Relaxed structures: Mg3Cd

Films of Mg3Cd were cut with (0001), (10-10) or (10-11) faces. Each has the bulk's composition, and bare surfaces. The in-plane lattice was held at the bulk's, and all atoms relaxed.

Mg3Cd (P63/mmc), relaxed in PBE (VASP):
{"group": "P6_3/mmc", "cell": {"a": 6.299, "c": 5.096}, "sites": [["Cd", "2c", "1/3", "2/3", 0.25], ["Mg", "6h", 0.1676, 0.3352, 0.75]]}

The (0001) surface of Mg3Cd (P63/mmc), 12.7 Å film, relaxed in PBE (VASP):
20
Lattice="6.2993 0 0 -3.1497 5.4554 0 0 0 23.1924" pbc="T T F"
Mg 1.59 0.918 6.365
Mg 4.71 0.918 6.365
Cd 0 3.637 6.423
Mg 3.15 3.62 6.365
Mg 0 1.827 9.026
Mg -1.567 4.542 9.026
Mg 1.567 4.542 9.026
Cd 3.15 1.818 9.055
Mg 1.583 0.914 11.596
Mg 4.716 0.914 11.596
Cd 0 3.637 11.596
Mg 3.15 3.627 11.596
Cd 3.15 1.818 14.137
Mg 0 1.827 14.167
Mg -1.567 4.542 14.167
Mg 1.567 4.542 14.167
Mg 1.59 0.918 16.828
Mg 4.71 0.918 16.828
Cd 0 3.637 16.77
Mg 3.15 3.62 16.828

The (10-10) surface of Mg3Cd (P63/mmc), 10.9 Å film, relaxed in PBE (VASP):
16
Lattice="5.0962 0 0 0 6.2993 0 0 0 22.0819" pbc="T T F"
Mg 1.274 1.584 6.598
Mg 1.274 4.715 6.598
Mg 3.822 0 7.282
Cd 3.822 3.15 7.307
Cd 1.274 0 9.321
Mg 1.274 3.15 9.293
Mg 3.822 1.566 10.03
Mg 3.822 4.733 10.03
Mg 1.274 1.566 12.052
Mg 1.274 4.733 12.052
Cd 3.822 0 12.761
Mg 3.822 3.15 12.788
Mg 1.274 0 14.8
Cd 1.274 3.15 14.775
Mg 3.822 1.584 15.484
Mg 3.822 4.715 15.484

The (10-11) surface of Mg3Cd (P63/mmc), 14.9 Å film, relaxed in PBE (VASP):
32
Lattice="6.2993 0 0 -3.1497 7.4654 0 0 0 27.2755" pbc="T T F"
Mg 3.15 7.024 6.384
Cd 0 7.067 6.516
Mg 1.571 1.92 7.615
Mg 4.729 1.92 7.615
Mg -1.577 5.061 8.187
Mg 1.577 5.061 8.187
Cd 3.15 7.422 9.609
Mg 0 7.453 9.593
Mg 0 3.028 10.108
Cd 3.15 3.071 10.099
Mg -1.585 5.416 11.409
Mg 1.585 5.416 11.409
Mg 1.564 1.065 12.065
Mg 4.735 1.065 12.065
Cd 0 3.452 13.313
Mg 3.15 3.471 13.325
Mg 0 6.458 13.951
Cd 3.15 6.477 13.963
Mg 1.564 1.398 15.211
Mg 4.735 1.398 15.211
Mg -1.565 4.513 15.867
Mg 1.565 4.513 15.867
Cd 0 6.858 17.177
Mg 3.15 6.901 17.168
Cd 0 2.507 17.667
Mg 3.15 2.476 17.683
Mg -1.572 4.868 19.088
Mg 1.572 4.868 19.088
Mg 1.571 0.544 19.661
Mg 4.729 0.544 19.661
Cd 3.15 2.862 20.76
Mg 0 2.905 20.892
